Relaxed structures from a DFT study of SiGe (F-43m) with B on 3.12% of the Ge sites (7.3×10²⁰ cm⁻³); ordered alloy, periodic array of neutral dopants, at the undoped r2SCAN lattice

They can include metastable forms, forms that only their symmetry keeps from distorting, and reference structures, such as a clean host or a free molecule. Many lattices were held, and may come from another functional.

A doped cell (1 B, 31 Ge and 32 Si atoms), relaxed in r2SCAN on the undoped crystal's lattice:
64
Lattice="11.0936 0 0 0 11.0936 0 0 0 11.0936" pbc="T T T"
B 0.002 0.001 0.001
Ge 5.552 0.005 0.004
Ge 2.719 2.718 0.016
Ge 5.552 5.549 0.004
Ge 0.005 5.551 0.005
Ge 8.377 8.377 0.016
Si 1.213 1.212 1.213
Si 9.884 9.883 1.211
Si 6.949 1.39 1.39
Si 4.138 4.137 1.379
Si 9.709 4.15 1.387
Si 1.391 6.949 1.39
Si 6.961 6.96 1.383
Si 4.151 9.709 1.387
Ge 2.719 0.015 2.718
Ge 0.016 2.718 2.719
Ge 11.079 8.378 2.719
Ge 8.379 11.078 2.719
Ge 5.545 2.771 2.772
Ge 2.772 5.545 2.772
Ge 8.326 5.549 2.772
Ge 5.549 8.325 2.771
Si 4.138 1.379 4.137
Si 1.38 4.137 4.137
Si 9.717 6.957 4.138
Si 1.388 9.708 4.15
Si 6.959 9.716 4.137
Si 9.709 1.387 4.15
Si 6.935 4.161 4.161
Si 4.162 6.934 4.161
Ge 5.552 0.003 5.55
Ge 2.772 2.771 5.545
Ge 8.326 2.771 5.549
Ge 2.772 8.325 5.549
Ge 8.327 8.326 5.545
Ge 0.005 0.004 5.551
Ge 0.006 5.55 5.551
Ge 5.553 5.551 5.552
Si 1.391 1.39 6.949
Si 4.162 4.161 6.935
Si 6.939 6.939 6.939
Si 9.71 9.709 6.945
Si 6.961 1.382 6.96
Si 9.717 4.137 6.958
Si 1.383 6.961 6.961
Si 4.138 9.716 6.958
Ge 5.549 2.771 8.325
Ge 2.772 5.549 8.326
Ge 8.327 5.545 8.326
Ge 5.545 8.326 8.326
Ge 8.378 0.016 8.377
Ge 11.079 2.719 8.378
Ge 0.016 8.377 8.377
Ge 2.72 11.078 8.378
Si 4.15 1.387 9.709
Si 1.387 4.15 9.709
Si 6.959 4.137 9.716
Si 9.71 6.946 9.71
Si 4.139 6.957 9.717
Si 6.946 9.709 9.709
Si 9.884 1.211 9.884
Si 1.212 9.883 9.884
Ge 8.378 2.719 11.078
Ge 2.72 8.377 11.078
